Crystal record: PbZrO2I2 (P4mm)

PbZrO2I2 was derived from SrZrO2I2 (P4mm; itself made from LaOI by substitution) by replacing Sr by Pb.

Method
We optimised the atoms and lattice with plane-wave PBE+D3(BJ) in VASP, keeping the symmetry. We then ran the hybrid HSE06@PBE (GPAW) on the result. For comparison we relaxed it with the machine-learned potential SevenNet-0+D3(BJ).

Computing times, on virtual CPUs of a shared server
Method | k-points | One run
PBE+D3(BJ) (VASP) | 7×7×3 | not given
HSE06@PBE (GPAW) | 4×4×2 | 2.6 min on 2 CPUs
SevenNet-0+D3(BJ) | n/a | under 1 s on 1 CPU
One run is the wall time to compute the 6-atom cell from scratch, at fixed geometry with those k-points, plus any analysis of its bands, orbitals and charges, which differs between methods.

A machine-learned potential finds that this structure, once disturbed, distorts and gains at least 54 meV per atom. Spin-orbit coupling is left out of the properties listed below, though the crystal holds I and Pb. The formation energy's elemental references include the I2 molecule.

Structure
data_PbZrO2I2
_symmetry_space_group_name_H-M 'P4mm'
_symmetry_Int_Tables_number 99
_cell_length_a 3.839
_cell_length_b 3.839
_cell_length_c 9.449
_cell_angle_alpha 90
_cell_angle_beta 90
_cell_angle_gamma 90
loop_
_atom_site_label
_atom_site_fract_x
_atom_site_fract_y
_atom_site_fract_z
O1 0 0.5 0.0285
Pb1 0 0 0.8507
Zr1 0.5 0.5 0.1151
I1 0.5 0.5 0.6539
I2 0 0 0.3233

Stability
At 0 K, PBE+D3(BJ) finds a vibration that is very soft or unstable.

Properties
Property | Method and value
Band gap (eV) | PBE+D3(BJ) gives 0.99, HSE06@PBE gives 2.06
Formation energy (eV/atom) | PBE+D3(BJ) gives −1.916, SevenNet-0+D3(BJ) gives −1.920
Volume per atom (Å³) | PBE+D3(BJ) gives 23.21, SevenNet-0+D3(BJ) gives 22.88
Bulk modulus (GPa) | SevenNet-0+D3(BJ) gives 42
Harmonic-mean electron mass (m_e) | PBE+D3(BJ) gives 0.862

In PBE+D3(BJ) the gap is indirect; the valence edge is mainly I p; the conduction edge is mainly Zr d.